Relaxed structures: Pt3Cu2Al10

One point defect at a time was put into Pt3Cu2Al10: Al vacancy (next to 4 Cu); Al-on-Pt antisite (site 1 of 2). The perfect cell has 30 atoms. Its lattice was held, and the atoms relaxed.

A neutral Al vacancy (next to 4 Cu) in Pt3Cu2Al10 (I4/mmm), 30-atom cell, relaxed in r2SCAN:
{"group": "C222", "cell": {"a": 5.829, "b": 29.349, "c": 5.829}, "sites": [["Al", "2a", 0, 0, 0], ["Al", "2b", 0, 0.5, 0], ["Al", "2c", 0, 0.5, 0.5], ["Al", "4g", 0, 0.0958, 0], ["Al", "4g", 0, 0.1985, 0], ["Al", "4g", 0, 0.3011, 0], ["Al", "4g", 0, 0.4029, 0], ["Al", "4h", 0, 0.095, 0.5], ["Al", "4h", 0, 0.1982, 0.5], ["Al", "4h", 0, 0.3015, 0.5], ["Al", "4h", 0, 0.4042, 0.5], ["Cu", "8l", 0.2482, 0.4522, 0.2481], ["Pt", "4k", 0.25, 0.25, 0.2502], ["Pt", "8l", 0.2495, 0.3533, 0.7506]]}

A neutral Al vacancy (next to 4 Cu) in Pt3Cu2Al10 (I4/mmm), 30-atom cell, relaxed in PBEsol:
{"group": "C222", "cell": {"a": 5.821, "b": 29.307, "c": 5.821}, "sites": [["Al", "2a", 0, 0, 0], ["Al", "2b", 0, 0.5, 0], ["Al", "2c", 0, 0.5, 0.5], ["Al", "4g", 0, 0.0958, 0], ["Al", "4g", 0, 0.1985, 0], ["Al", "4g", 0, 0.3012, 0], ["Al", "4g", 0, 0.4032, 0], ["Al", "4h", 0, 0.0946, 0.5], ["Al", "4h", 0, 0.1981, 0.5], ["Al", "4h", 0, 0.3015, 0.5], ["Al", "4h", 0, 0.4042, 0.5], ["Cu", "8l", 0.2489, 0.4524, 0.2488], ["Pt", "4k", 0.25, 0.25, 0.2502], ["Pt", "8l", 0.2496, 0.3533, 0.7505]]}

A neutral Al-on-Pt antisite (site 1 of 2) in Pt3Cu2Al10 (I4/mmm), 30-atom cell, relaxed in r2SCAN:
{"group": "Amm2", "cell": {"a": 5.829, "b": 5.829, "c": 29.349}, "sites": [["Al", "2b", 0.5, 0, 0.3976], ["Al", "8f", 0.2428, 0.2431, 0.951], ["Al", "8f", 0.244, 0.2443, 0.8453], ["Al", "8f", 0.2499, 0.2498, 0.7489], ["Al", "8f", 0.2502, 0.2498, 0.5518], ["Al", "8f", 0.2506, 0.2496, 0.153], ["Cu", "2a", 0, 0, 0.2973], ["Cu", "2a", 0, 0, 0.7014], ["Cu", "2b", 0.5, 0, 0.2019], ["Cu", "2b", 0.5, 0, 0.7974], ["Pt", "2a", 0, 0, 0.103], ["Pt", "2a", 0, 0, 0.5007], ["Pt", "2a", 0, 0, 0.8972], ["Pt", "2b", 0.5, 0, 0.0006], ["Pt", "2b", 0.5, 0, 0.6029]]}

A neutral Al-on-Pt antisite (site 1 of 2) in Pt3Cu2Al10 (I4/mmm), 30-atom cell, relaxed in PBEsol:
{"group": "Amm2", "cell": {"a": 5.821, "b": 5.821, "c": 29.307}, "sites": [["Al", "2b", 0.5, 0, 0.3976], ["Al", "8f", 0.2428, 0.2431, 0.951], ["Al", "8f", 0.2443, 0.2445, 0.8452], ["Al", "8f", 0.2498, 0.2497, 0.7489], ["Al", "8f", 0.2502, 0.2499, 0.5518], ["Al", "8f", 0.2507, 0.2496, 0.1531], ["Cu", "2a", 0, 0, 0.2972], ["Cu", "2a", 0, 0, 0.7014], ["Cu", "2b", 0.5, 0, 0.202], ["Cu", "2b", 0.5, 0, 0.7973], ["Pt", "2a", 0, 0, 0.1031], ["Pt", "2a", 0, 0, 0.5008], ["Pt", "2a", 0, 0, 0.8971], ["Pt", "2b", 0.5, 0, 0.0006], ["Pt", "2b", 0.5, 0, 0.6029]]}
